Relaxed structures: CuAlAs2P2

Biaxial strain was applied to CuAlAs2P2 in the (001) plane. Positive strain is tensile. Indices refer to the conventional cell of the ordered crystal (C2). The atoms and the rest of the lattice relaxed, so that the only stress is the imposed one.

CuAlAs2P2 (C2), relaxed in PBEsol (GPAW):
{"group": "C2", "cell": {"a": 10.203, "b": 4.165, "c": 6.972, "beta": 131.16}, "sites": [["Al", "2b", 0, 0.7451, 0.5], ["As", "4c", 0.2442, 0.634, 0.2738], ["Cu", "2a", 0, 0.0204, 0], ["P", "4c", 0.0634, 0.3582, 0.3121]]}

CuAlAs2P2 (C2), -0.5% biaxial strain in the (001) plane, relaxed in PBEsol (GPAW):
{"group": "C2", "cell": {"a": 10.152, "b": 4.144, "c": 6.968, "beta": 130.96}, "sites": [["Al", "2b", 0, 0.7454, 0.5], ["As", "4c", 0.2446, 0.6347, 0.2739], ["Cu", "2a", 0, 0.0202, 0], ["P", "4c", 0.063, 0.3575, 0.312]]}

CuAlAs2P2 (C2), -1% biaxial strain in the (001) plane, relaxed in PBEsol (GPAW):
{"group": "C2", "cell": {"a": 10.101, "b": 4.123, "c": 6.961, "beta": 130.74}, "sites": [["Al", "2b", 0, 0.7458, 0.5], ["As", "4c", 0.245, 0.6353, 0.2739], ["Cu", "2a", 0, 0.0199, 0], ["P", "4c", 0.0627, 0.3568, 0.312]]}

CuAlAs2P2 (C2), -1.5% biaxial strain in the (001) plane, relaxed in PBEsol (GPAW):
{"group": "C2", "cell": {"a": 10.05, "b": 4.103, "c": 6.931, "beta": 130.33}, "sites": [["Al", "2b", 0, 0.747, 0.5], ["As", "4c", 0.2456, 0.6359, 0.2726], ["Cu", "2a", 0, 0.019, 0], ["P", "4c", 0.0635, 0.3561, 0.313]]}

CuAlAs2P2 (C2), -1.5% biaxial strain in the (001) plane, other dimensions held, relaxed in PBEsol (GPAW):
{"group": "C2", "cell": {"a": 10.05, "b": 4.103, "c": 6.927, "beta": 130.73}, "sites": [["Al", "2b", 0, 0.7466, 0.5], ["As", "4c", 0.2449, 0.6354, 0.2721], ["Cu", "2a", 0, 0.0192, 0], ["P", "4c", 0.0623, 0.3567, 0.3118]]}
